Relaxed structures: Al3PSb2

In Al3PSb2, every Sb atom was replaced by N or As. Each began in the structure of Al3PSb2, and the atoms and the lattice relaxed within its symmetry.

Al3PN2 (I-4m2), relaxed in PBE (ABINIT):
{"group": "I-4m2", "cell": {"a": 3.397, "c": 13.953}, "sites": [["Al", "2a", 0, 0, 0], ["Al", "4e", 0, 0, 0.3592], ["N", "4f", 0, 0.5, 0.0685], ["P", "2d", 0, 0.5, 0.75]]}

Al3PAs2 (I-4m2), held on the lattice of Al3PSb2, relaxed in PBE (ABINIT):
{"group": "I-4m2", "cell": {"a": 4.231, "c": 17.915}, "sites": [["Al", "2a", 0, 0, 0], ["Al", "4e", 0, 0, 0.3295], ["As", "4f", 0, 0.5, 0.0854], ["P", "2d", 0, 0.5, 0.75]]}
